Relaxed structures from a DFT study of interstitial P in Ge (Fd-3m)

They can include metastable forms, forms that only their symmetry keeps from distorting, and reference structures, such as a clean host or a free molecule. Many lattices were held, and may come from another functional.

A supercell with the defect (64 Ge and 1 P atoms, charge +1), relaxed in r2SCAN:
65
Lattice="0 0 11.3609 0 -11.3609 0 11.3609 0 0" pbc="T T T"
Ge 0.667 -10.656 0.665
Ge 6.431 -10.662 0.676
Ge 3.537 -7.836 0.703
Ge 0.741 -4.967 0.738
Ge 6.365 -4.975 0.729
Ge 3.56 -2.103 0.728
Ge 9.213 -7.683 0.823
Ge 9.207 -2.28 0.812
Ge 4.985 -9.237 2.108
Ge 10.625 -9.234 2.113
Ge 2.143 -6.411 2.14
Ge 4.963 -3.536 2.136
Ge 2.121 -0.67 2.118
Ge 7.835 -0.718 2.123
Ge 7.785 -6.311 2.215
Ge 10.689 -3.594 2.208
Ge 9.235 -10.655 3.549
Ge 3.552 -10.644 3.55
Ge 0.706 -7.836 3.534
Ge 6.372 -7.803 3.543
Ge 3.55 -4.968 3.547
Ge 6.39 -2.116 3.541
Ge 9.245 -4.953 3.604
Ge 0.731 -2.102 3.558
Ge 7.8 -9.229 4.936
Ge 10.671 -6.39 4.945
Ge 2.11 -9.239 4.982
Ge 4.964 -6.389 4.962
Ge 2.138 -3.537 4.961
Ge 7.8 -3.542 4.959
Ge 4.968 -0.704 4.965
Ge 10.643 -0.708 4.977
Ge 9.168 -7.733 6.307
Ge 0.677 -10.662 6.429
Ge 6.374 -10.613 6.372
Ge 3.545 -7.804 6.369
Ge 0.731 -4.974 6.363
Ge 6.375 -4.951 6.372
Ge 9.255 -2.183 6.361
Ge 3.543 -2.116 6.388
Ge 10.713 -8.965 7.691
Ge 7.702 -0.837 7.7
Ge 4.938 -9.229 7.797
Ge 7.794 -6.351 7.792
Ge 2.217 -6.312 7.783
Ge 10.66 -3.598 7.799
Ge 4.962 -3.542 7.797
Ge 2.124 -0.718 7.832
Ge 3.55 -10.655 9.232
Ge 0.825 -7.683 9.211
Ge 6.309 -7.735 9.166
Ge 3.609 -4.954 9.241
Ge 9.238 -4.986 9.236
Ge 0.815 -2.282 9.205
Ge 6.363 -2.182 9.253
Ge 9.295 -0.049 9.292
P 9.828 -9.336 9.826
Ge 2.115 -9.234 10.622
Ge 4.978 -0.708 10.642
Ge 7.693 -8.967 10.711
Ge 4.948 -6.391 10.668
Ge 10.675 -6.362 10.672
Ge 2.212 -3.596 10.685
Ge 7.801 -3.597 10.658
Ge 10.811 -1.078 10.808

A supercell with the defect (216 Ge and 1 P atoms, charge +1), relaxed in r2SCAN:
217
Lattice="0 0 17.0413 0 -17.0413 0 17.0413 0 0" pbc="T T T"
Ge 12.126 -16.368 0.666
Ge 0.662 -16.339 0.669
Ge 6.39 -16.333 0.711
Ge 3.534 -13.504 0.702
Ge 9.239 -13.498 0.705
Ge 6.393 -10.667 0.713
Ge 0.726 -10.624 0.722
Ge 12.061 -10.627 0.722
Ge 3.571 -7.814 0.721
Ge 9.213 -7.817 0.718
Ge 14.912 -7.816 0.721
Ge 0.726 -5.004 0.728
Ge 6.394 -4.964 0.716
Ge 12.049 -5.008 0.724
Ge 3.553 -2.129 0.721
Ge 9.235 -2.134 0.711
Ge 14.894 -13.364 0.819
Ge 14.883 -2.327 0.849
Ge 4.961 -14.914 2.127
Ge 10.69 -14.917 2.101
Ge 16.304 -14.911 2.123
Ge 2.129 -12.072 2.129
Ge 7.816 -12.082 2.134
Ge 4.979 -9.242 2.137
Ge 10.634 -9.222 2.142
Ge 16.338 -9.217 2.149
Ge 2.15 -6.404 2.149
Ge 7.805 -6.386 2.137
Ge 13.487 -6.407 2.147
Ge 10.648 -3.556 2.133
Ge 4.975 -3.544 2.139
Ge 2.111 -0.695 2.118
Ge 7.815 -0.708 2.129
Ge 13.518 -0.735 2.139
Ge 13.462 -11.984 2.214
Ge 16.36 -3.656 2.234
Ge 3.546 -16.34 3.545
Ge 9.252 -16.333 3.532
Ge 0.705 -13.499 3.539
Ge 6.387 -13.498 3.543
Ge 12.069 -2.137 3.55
Ge 14.917 -16.338 3.559
Ge 12.069 -13.489 3.56
Ge 3.555 -10.661 3.551
Ge 9.227 -10.657 3.553
Ge 14.923 -10.606 3.598
Ge 0.724 -7.813 3.569
Ge 6.392 -7.813 3.553
Ge 12.062 -7.815 3.562
Ge 3.56 -4.968 3.558
Ge 9.227 -4.971 3.555
Ge 14.905 -5.033 3.611
Ge 0.723 -2.133 3.559
Ge 6.397 -2.127 3.554
Ge 2.127 -14.914 4.964
Ge 7.815 -14.913 4.956
Ge 13.489 -14.914 4.972
Ge 4.974 -12.076 4.97
Ge 10.64 -12.076 4.976
Ge 16.333 -12.075 4.973
Ge 2.139 -9.242 4.977
Ge 7.81 -9.231 4.972
Ge 13.484 -9.209 4.999
Ge 4.973 -6.392 4.975
Ge 10.646 -6.386 4.976
Ge 16.342 -6.415 5.01
Ge 13.49 -3.554 4.977
Ge 2.141 -3.545 4.98
Ge 7.809 -3.549 4.975
Ge 4.97 -0.708 4.97
Ge 10.651 -0.712 4.97
Ge 16.337 -0.716 4.977
Ge 0.715 -16.333 6.39
Ge 6.393 -16.332 6.384
Ge 12.068 -16.333 6.388
Ge 3.551 -13.497 6.382
Ge 9.221 -13.495 6.385
Ge 14.912 -13.495 6.389
Ge 0.718 -10.662 6.391
Ge 6.39 -10.652 6.387
Ge 12.067 -10.656 6.389
Ge 3.555 -7.813 6.39
Ge 9.229 -7.812 6.39
Ge 14.913 -7.81 6.41
Ge 0.719 -4.964 6.395
Ge 6.392 -4.972 6.392
Ge 12.066 -4.966 6.393
Ge 3.558 -2.127 6.398
Ge 9.228 -2.129 6.39
Ge 14.913 -2.134 6.391
Ge 4.964 -14.912 7.808
Ge 10.64 -14.913 7.802
Ge 16.334 -14.911 7.809
Ge 2.139 -12.077 7.811
Ge 7.807 -12.071 7.805
Ge 13.49 -12.07 7.805
Ge 4.973 -9.23 7.809
Ge 10.646 -9.233 7.807
Ge 16.339 -9.225 7.797
Ge 2.138 -6.383 7.808
Ge 7.81 -6.39 7.811
Ge 13.485 -6.389 7.807
Ge 4.975 -3.547 7.813
Ge 10.644 -3.547 7.812
Ge 16.332 -3.547 7.814
Ge 2.131 -0.706 7.817
Ge 7.806 -0.709 7.81
Ge 13.487 -0.712 7.806
Ge 3.542 -16.327 9.241
Ge 9.228 -16.333 9.226
Ge 14.911 -16.335 9.22
Ge 0.712 -13.492 9.228
Ge 6.391 -13.493 9.217
Ge 12.054 -13.486 9.214
Ge 3.558 -10.654 9.225
Ge 9.225 -10.651 9.222
Ge 14.907 -10.62 9.197
Ge 0.721 -7.81 9.213
Ge 6.391 -7.81 9.228
Ge 12.064 -7.807 9.219
Ge 3.556 -4.967 9.228
Ge 9.227 -4.969 9.229
Ge 14.92 -4.99 9.214
Ge 0.712 -2.128 9.236
Ge 6.387 -2.126 9.232
Ge 12.071 -2.131 9.227
Ge 7.801 -14.913 10.642
Ge 13.486 -14.902 10.619
Ge 4.978 -12.073 10.64
Ge 10.644 -12.065 10.645
Ge 16.346 -12.008 10.595
Ge 2.144 -9.216 10.634
Ge 7.807 -9.232 10.646
Ge 13.485 -9.219 10.636
Ge 4.975 -6.382 10.648
Ge 10.641 -6.396 10.642
Ge 16.334 -6.406 10.638
Ge 13.478 -3.591 10.618
Ge 7.809 -3.544 10.648
Ge 10.649 -0.709 10.65
Ge 2.111 -14.909 10.675
Ge 2.129 -3.552 10.651
Ge 4.961 -0.709 10.657
Ge 16.316 -0.711 10.655
Ge 14.851 -13.368 11.957
Ge 14.934 -2.214 12.023
Ge 0.667 -16.331 12.109
Ge 6.388 -16.333 12.067
Ge 12.06 -16.296 12.057
Ge 3.565 -13.487 12.064
Ge 9.217 -13.487 12.054
Ge 6.394 -10.654 12.065
Ge 0.727 -10.623 12.053
Ge 12.052 -10.622 12.052
Ge 3.565 -7.81 12.062
Ge 9.219 -7.806 12.064
Ge 14.912 -7.817 12.062
Ge 0.725 -5.001 12.052
Ge 6.389 -4.96 12.067
Ge 12.066 -4.992 12.064
Ge 3.534 -2.127 12.076
Ge 9.229 -2.131 12.071
Ge 16.406 -14.597 13.331
Ge 13.361 -0.882 13.372
Ge 4.971 -14.911 13.49
Ge 10.621 -14.906 13.486
Ge 7.806 -12.071 13.492
Ge 2.229 -11.967 13.457
Ge 13.475 -12.014 13.476
Ge 5.005 -9.202 13.485
Ge 10.635 -9.217 13.487
Ge 16.338 -9.224 13.486
Ge 2.143 -6.403 13.49
Ge 7.803 -6.385 13.485
Ge 13.485 -6.407 13.487
Ge 10.611 -3.599 13.478
Ge 16.336 -3.611 13.485
Ge 4.966 -3.546 13.493
Ge 2.115 -0.71 13.52
Ge 7.804 -0.712 13.489
Ge 3.556 -16.332 14.914
Ge 9.223 -16.338 14.909
Ge 6.391 -13.495 14.911
Ge 11.994 -13.407 14.854
Ge 0.831 -13.345 14.883
Ge 3.61 -10.598 14.918
Ge 9.213 -10.632 14.906
Ge 14.917 -10.633 14.913
Ge 0.722 -7.816 14.911
Ge 6.413 -7.805 14.91
Ge 12.063 -7.816 14.911
Ge 3.59 -5.013 14.907
Ge 9.212 -4.992 14.917
Ge 14.913 -5.01 14.915
Ge 0.793 -2.272 14.892
Ge 12.016 -2.226 14.927
Ge 6.389 -2.131 14.912
Ge 14.895 -0.087 15.028
P 15.537 -15.055 15.438
Ge 2.111 -14.91 16.3
Ge 7.809 -14.913 16.333
Ge 4.968 -12.079 16.334
Ge 10.62 -12.029 16.342
Ge 16.343 -12.032 16.344
Ge 2.149 -9.217 16.338
Ge 7.798 -9.233 16.338
Ge 13.486 -9.223 16.337
Ge 4.998 -6.406 16.341
Ge 10.632 -6.411 16.336
Ge 16.341 -6.409 16.344
Ge 13.478 -3.617 16.344
Ge 7.81 -3.549 16.332
Ge 4.97 -0.713 16.337
Ge 10.651 -0.723 16.315
Ge 13.402 -14.67 16.379
Ge 2.197 -3.623 16.357
Ge 16.455 -1.091 16.529

A supercell with the defect (216 Ge and 1 P atoms, charge +1), relaxed in r2SCAN:
217
Lattice="0 0 17.0413 0 -17.0413 0 17.0413 0 0" pbc="T T T"
Ge 0.665 -16.34 0.663
Ge 6.391 -16.333 0.712
Ge 12.12 -16.348 0.664
Ge 3.536 -13.502 0.703
Ge 9.235 -13.495 0.708
Ge 6.393 -10.665 0.715
Ge 0.725 -10.624 0.723
Ge 12.057 -10.625 0.724
Ge 3.571 -7.814 0.722
Ge 9.213 -7.814 0.719
Ge 14.912 -7.816 0.721
Ge 0.728 -5.004 0.727
Ge 6.395 -4.964 0.717
Ge 12.051 -5.006 0.724
Ge 3.556 -2.131 0.721
Ge 9.236 -2.131 0.71
Ge 14.888 -13.353 0.825
Ge 14.887 -2.303 0.822
Ge 4.961 -14.914 2.128
Ge 10.683 -14.914 2.107
Ge 16.301 -14.91 2.116
Ge 2.128 -12.072 2.129
Ge 7.813 -12.08 2.137
Ge 4.978 -9.242 2.139
Ge 10.633 -9.219 2.144
Ge 16.338 -9.217 2.15
Ge 7.805 -6.384 2.138
Ge 13.488 -6.405 2.146
Ge 10.649 -3.554 2.131
Ge 4.977 -3.544 2.141
Ge 2.113 -0.694 2.114
Ge 7.815 -0.706 2.13
Ge 13.518 -0.722 2.127
Ge 13.459 -11.974 2.223
Ge 2.15 -6.404 2.151
Ge 16.358 -3.641 2.218
Ge 3.546 -16.34 3.545
Ge 9.247 -16.329 3.536
Ge 0.704 -13.502 3.535
Ge 6.385 -13.498 3.546
Ge 12.073 -2.132 3.54
Ge 14.916 -16.335 3.557
Ge 12.067 -13.488 3.562
Ge 3.554 -10.662 3.552
Ge 9.227 -10.656 3.555
Ge 14.922 -10.601 3.604
Ge 0.723 -7.814 3.569
Ge 6.392 -7.813 3.553
Ge 12.063 -7.813 3.563
Ge 3.56 -4.967 3.559
Ge 9.228 -4.969 3.555
Ge 14.906 -5.023 3.601
Ge 0.723 -2.131 3.555
Ge 6.398 -2.127 3.555
Ge 2.126 -14.914 4.963
Ge 7.811 -14.913 4.961
Ge 13.489 -14.913 4.972
Ge 4.971 -12.076 4.973
Ge 10.64 -12.075 4.978
Ge 16.334 -12.077 4.971
Ge 2.137 -9.242 4.979
Ge 7.809 -9.23 4.973
Ge 13.484 -9.206 5.004
Ge 4.974 -6.392 4.975
Ge 10.646 -6.384 4.977
Ge 16.341 -6.411 5.005
Ge 2.139 -3.544 4.978
Ge 7.81 -3.548 4.975
Ge 13.491 -3.55 4.972
Ge 4.969 -0.708 4.971
Ge 10.653 -0.711 4.965
Ge 16.336 -0.715 4.974
Ge 0.713 -16.333 6.389
Ge 6.39 -16.332 6.388
Ge 12.068 -16.333 6.387
Ge 3.547 -13.498 6.384
Ge 9.22 -13.494 6.387
Ge 14.912 -13.495 6.389
Ge 0.716 -10.665 6.391
Ge 6.389 -10.652 6.388
Ge 12.067 -10.655 6.391
Ge 3.554 -7.813 6.39
Ge 9.229 -7.811 6.39
Ge 14.912 -7.807 6.411
Ge 0.718 -4.964 6.394
Ge 6.393 -4.972 6.392
Ge 12.067 -4.963 6.39
Ge 3.556 -2.127 6.397
Ge 9.231 -2.128 6.388
Ge 14.913 -2.132 6.389
Ge 4.96 -14.913 7.812
Ge 10.64 -14.913 7.802
Ge 16.333 -14.912 7.81
Ge 2.136 -12.08 7.815
Ge 7.805 -12.071 7.806
Ge 13.491 -12.071 7.807
Ge 4.972 -9.23 7.81
Ge 10.646 -9.233 7.807
Ge 16.338 -9.229 7.798
Ge 2.137 -6.384 7.807
Ge 7.81 -6.39 7.811
Ge 13.484 -6.386 7.806
Ge 4.974 -3.548 7.811
Ge 10.645 -3.545 7.811
Ge 16.331 -3.547 7.812
Ge 2.129 -0.706 7.817
Ge 7.808 -0.709 7.809
Ge 13.487 -0.712 7.805
Ge 3.537 -16.329 9.246
Ge 9.228 -16.332 9.226
Ge 14.911 -16.337 9.221
Ge 0.71 -13.495 9.234
Ge 6.389 -13.494 9.218
Ge 12.055 -13.487 9.215
Ge 3.556 -10.656 9.225
Ge 9.225 -10.651 9.223
Ge 14.907 -10.626 9.204
Ge 0.72 -7.814 9.212
Ge 6.391 -7.811 9.228
Ge 12.065 -7.806 9.218
Ge 3.556 -4.969 9.227
Ge 9.228 -4.968 9.227
Ge 14.92 -4.99 9.213
Ge 0.712 -2.131 9.235
Ge 6.389 -2.128 9.229
Ge 12.071 -2.13 9.227
Ge 7.801 -14.913 10.642
Ge 13.485 -14.904 10.621
Ge 4.977 -12.075 10.641
Ge 10.644 -12.065 10.645
Ge 16.344 -12.018 10.607
Ge 2.142 -9.219 10.634
Ge 7.806 -9.233 10.647
Ge 13.485 -9.218 10.636
Ge 4.975 -6.384 10.647
Ge 10.641 -6.396 10.642
Ge 16.334 -6.409 10.635
Ge 2.13 -3.554 10.65
Ge 13.477 -3.595 10.615
Ge 7.81 -3.545 10.646
Ge 2.105 -14.914 10.684
Ge 4.964 -0.711 10.654
Ge 10.649 -0.708 10.65
Ge 16.315 -0.716 10.654
Ge 14.853 -13.386 11.974
Ge 0.726 -5.006 12.049
Ge 14.932 -2.22 12.018
Ge 0.665 -16.348 12.118
Ge 6.388 -16.333 12.066
Ge 12.06 -16.296 12.058
Ge 3.563 -13.488 12.066
Ge 9.216 -13.487 12.053
Ge 6.392 -10.655 12.066
Ge 0.725 -10.625 12.056
Ge 12.053 -10.621 12.051
Ge 3.565 -7.813 12.062
Ge 9.22 -7.806 12.063
Ge 14.913 -7.816 12.061
Ge 6.391 -4.963 12.066
Ge 12.065 -4.992 12.064
Ge 3.542 -2.132 12.072
Ge 9.229 -2.13 12.07
Ge 16.392 -14.629 13.368
Ge 13.365 -0.883 13.367
Ge 4.971 -14.913 13.49
Ge 10.619 -14.904 13.487
Ge 7.805 -12.071 13.492
Ge 2.222 -11.974 13.46
Ge 13.475 -12.014 13.476
Ge 5.002 -9.206 13.486
Ge 10.634 -9.218 13.487
Ge 16.337 -9.223 13.487
Ge 2.145 -6.405 13.489
Ge 7.804 -6.386 13.486
Ge 13.485 -6.407 13.486
Ge 10.614 -3.595 13.478
Ge 16.339 -3.615 13.481
Ge 4.97 -3.55 13.492
Ge 2.125 -0.722 13.52
Ge 7.804 -0.712 13.488
Ge 3.558 -16.335 14.915
Ge 9.222 -16.337 14.91
Ge 6.391 -13.495 14.911
Ge 0.826 -13.353 14.887
Ge 11.975 -13.386 14.852
Ge 3.605 -10.601 14.921
Ge 9.205 -10.626 14.906
Ge 14.915 -10.632 14.914
Ge 0.722 -7.816 14.911
Ge 6.413 -7.807 14.911
Ge 12.063 -7.816 14.911
Ge 3.602 -5.023 14.905
Ge 9.214 -4.99 14.918
Ge 14.915 -5.011 14.913
Ge 0.823 -2.303 14.885
Ge 12.02 -2.22 14.931
Ge 6.39 -2.132 14.911
Ge 14.964 -0.096 14.963
P 15.485 -15.056 15.485
Ge 2.115 -14.91 16.302
Ge 7.808 -14.912 16.335
Ge 4.97 -12.077 16.335
Ge 10.606 -12.018 16.345
Ge 16.343 -12.031 16.344
Ge 2.148 -9.217 16.339
Ge 7.797 -9.229 16.339
Ge 13.485 -9.223 16.338
Ge 5.004 -6.411 16.343
Ge 10.634 -6.409 16.336
Ge 16.342 -6.409 16.343
Ge 13.48 -3.615 16.341
Ge 7.811 -3.547 16.332
Ge 4.972 -0.715 16.337
Ge 10.652 -0.716 16.316
Ge 13.367 -14.629 16.393
Ge 2.216 -3.641 16.359
Ge 16.492 -1.097 16.494

A supercell with the defect (64 Ge and 1 P atoms, charge +1), relaxed in HSE06 with r2SCAN's correction to the forces for the k-mesh:
65
Lattice="0 0 11.3504 0 -11.3504 0 11.3504 0 0" pbc="T T T"
Ge 0.659 -10.65 0.658
Ge 6.424 -10.666 0.675
Ge 3.534 -7.838 0.703
Ge 0.735 -4.976 0.734
Ge 6.359 -4.978 0.726
Ge 3.553 -2.11 0.727
Ge 9.2 -7.687 0.824
Ge 9.199 -2.286 0.81
Ge 4.979 -9.238 2.107
Ge 10.612 -9.232 2.114
Ge 2.137 -6.413 2.139
Ge 4.955 -3.541 2.134
Ge 2.111 -0.674 2.113
Ge 7.825 -0.726 2.124
Ge 7.774 -6.311 2.215
Ge 10.675 -3.601 2.206
Ge 9.225 -10.655 3.545
Ge 3.546 -10.643 3.544
Ge 0.705 -7.838 3.532
Ge 6.366 -7.806 3.539
Ge 3.545 -4.973 3.543
Ge 6.383 -2.125 3.538
Ge 9.235 -4.958 3.603
Ge 0.729 -2.11 3.551
Ge 7.791 -9.228 4.934
Ge 10.658 -6.393 4.945
Ge 2.105 -9.238 4.98
Ge 4.956 -6.393 4.958
Ge 2.133 -3.541 4.956
Ge 7.79 -3.547 4.959
Ge 4.958 -0.712 4.96
Ge 10.631 -0.717 4.972
Ge 9.16 -7.739 6.305
Ge 0.677 -10.666 6.423
Ge 6.363 -10.611 6.362
Ge 3.54 -7.806 6.364
Ge 0.728 -4.978 6.357
Ge 6.368 -4.958 6.366
Ge 9.245 -2.188 6.357
Ge 3.539 -2.125 6.381
Ge 10.703 -8.972 7.687
Ge 7.69 -0.84 7.691
Ge 4.932 -9.228 7.793
Ge 7.786 -6.353 7.787
Ge 2.213 -6.311 7.776
Ge 10.647 -3.601 7.795
Ge 4.957 -3.547 7.792
Ge 2.122 -0.726 7.827
Ge 3.547 -10.655 9.223
Ge 0.825 -7.687 9.199
Ge 6.307 -7.739 9.158
Ge 3.604 -4.958 9.233
Ge 9.229 -4.991 9.227
Ge 0.811 -2.286 9.197
Ge 6.359 -2.188 9.243
Ge 9.284 -0.04 9.282
P 9.835 -9.325 9.835
Ge 2.112 -9.232 10.613
Ge 7.793 -3.601 10.649
Ge 4.97 -0.717 10.633
Ge 7.686 -8.972 10.705
Ge 4.943 -6.393 10.659
Ge 10.659 -6.372 10.66
Ge 2.204 -3.601 10.677
Ge 10.794 -1.08 10.796

A supercell with the defect (64 Ge and 1 P atoms, charge +1), relaxed in PBEsol with r2SCAN's correction to the forces for the k-mesh:
65
Lattice="0 0 11.4023 0 -11.4023 0 11.4023 0 0" pbc="T T T"
Ge 6.374 -4.983 0.633
Ge 0.637 -10.636 0.661
Ge 6.483 -10.644 0.664
Ge 3.574 -7.868 0.695
Ge 0.674 -5.059 0.692
Ge 3.565 -2.156 0.698
Ge 9.264 -2.152 0.683
Ge 9.23 -7.951 1.569
Ge 5.002 -9.296 2.104
Ge 2.121 -6.471 2.115
Ge 4.971 -3.589 2.122
Ge 10.677 -3.596 2.102
Ge 2.091 -0.71 2.061
Ge 7.847 -0.725 2.11
Ge 7.672 -6.278 2.273
Ge 10.832 -9.481 2.51
Ge 3.568 -10.749 3.493
Ge 3.536 -5.021 3.527
Ge 0.724 -2.176 3.5
Ge 6.407 -2.152 3.517
Ge 6.356 -7.884 3.604
Ge 9.273 -4.965 3.602
Ge 9.227 -10.855 3.71
Ge 0.811 -7.85 3.687
Ge 2.228 -9.336 5.003
Ge 7.824 -9.292 5.002
Ge 4.951 -6.425 4.971
Ge 10.684 -6.433 4.998
Ge 2.128 -3.581 4.954
Ge 7.811 -3.562 4.965
Ge 10.717 -0.845 5.028
Ge 4.971 -0.747 4.951
Ge 0.774 -10.781 6.363
Ge 6.387 -10.731 6.382
Ge 3.62 -7.894 6.388
Ge 9.275 -7.883 6.402
Ge 0.71 -4.993 6.386
Ge 6.386 -4.996 6.36
Ge 3.563 -2.173 6.386
Ge 9.274 -2.238 6.398
Ge 2.207 -6.412 7.726
Ge 7.815 -0.803 7.734
Ge 4.976 -9.311 7.832
Ge 10.754 -9.323 7.751
Ge 7.818 -6.42 7.754
Ge 4.981 -3.587 7.819
Ge 10.699 -3.579 7.841
Ge 2.157 -0.766 7.85
Ge 9.326 -10.838 9.062
Ge 0.836 -7.856 9.115
Ge 6.365 -7.807 9.163
Ge 3.555 -5.005 9.236
Ge 9.198 -4.962 9.171
Ge 6.397 -2.154 9.234
Ge 3.563 -10.725 9.271
Ge 0.728 -2.184 9.282
Ge 7.813 -9.335 10.368
Ge 10.763 -6.342 10.402
Ge 4.96 -6.441 10.648
Ge 10.687 -0.733 10.646
Ge 2.142 -9.261 10.665
Ge 2.135 -3.613 10.697
Ge 7.83 -3.556 10.66
Ge 5.016 -0.716 10.694
P 9.896 -8.459 10.921

A supercell with the defect (64 Ge and 1 P atoms, charge +1), relaxed in PBEsol with r2SCAN's correction to the forces for the k-mesh:
65
Lattice="0 0 11.4023 0 -11.4023 0 11.4023 0 0" pbc="T T T"
Ge 0.683 -10.688 0.681
Ge 3.595 -7.874 0.722
Ge 6.383 -4.987 0.679
Ge 3.552 -2.163 0.72
Ge 9.273 -2.182 0.717
Ge 6.377 -10.802 0.775
Ge 0.8 -4.99 0.798
Ge 9.258 -7.864 0.85
Ge 4.975 -3.586 2.139
Ge 10.691 -3.588 2.149
Ge 2.105 -0.721 2.106
Ge 4.986 -9.301 2.155
Ge 10.71 -9.311 2.197
Ge 2.18 -6.477 2.181
Ge 7.778 -6.372 2.156
Ge 7.856 -0.778 2.172
Ge 3.549 -10.734 3.547
Ge 0.722 -2.163 3.55
Ge 9.262 -10.731 3.583
Ge 0.723 -7.874 3.593
Ge 6.403 -7.873 3.561
Ge 3.582 -5.018 3.58
Ge 9.26 -4.997 3.565
Ge 6.406 -2.187 3.575
Ge 2.153 -9.301 4.988
Ge 7.826 -9.289 4.972
Ge 5 -6.442 5.002
Ge 10.677 -6.431 4.968
Ge 2.137 -3.586 4.977
Ge 7.818 -3.61 5.003
Ge 10.683 -0.765 4.977
Ge 4.972 -0.748 4.973
Ge 0.776 -10.802 6.376
Ge 6.382 -10.701 6.38
Ge 3.563 -7.873 6.401
Ge 9.257 -7.864 6.369
Ge 6.446 -5.065 6.444
Ge 0.681 -4.987 6.382
Ge 3.577 -2.187 6.404
Ge 9.251 -2.171 6.392
Ge 10.702 -9.333 7.706
Ge 4.97 -9.289 7.828
Ge 2.155 -6.372 7.78
Ge 5.001 -3.61 7.82
Ge 10.684 -3.555 7.822
Ge 7.777 -0.758 7.779
Ge 7.882 -6.481 7.884
Ge 2.17 -0.778 7.858
Ge 9.248 -4.943 9.246
Ge 6.394 -2.171 9.249
Ge 9.253 -10.827 9.252
Ge 3.584 -10.731 9.26
Ge 0.852 -7.864 9.257
Ge 6.371 -7.864 9.255
Ge 3.567 -4.997 9.258
Ge 0.719 -2.182 9.271
P 9.973 -8.484 9.973
Ge 2.195 -9.311 10.712
Ge 7.704 -9.333 10.704
Ge 4.966 -6.431 10.679
Ge 10.705 -6.263 10.706
Ge 2.147 -3.588 10.692
Ge 7.82 -3.555 10.686
Ge 4.976 -0.765 10.685
Ge 10.699 -0.772 10.701
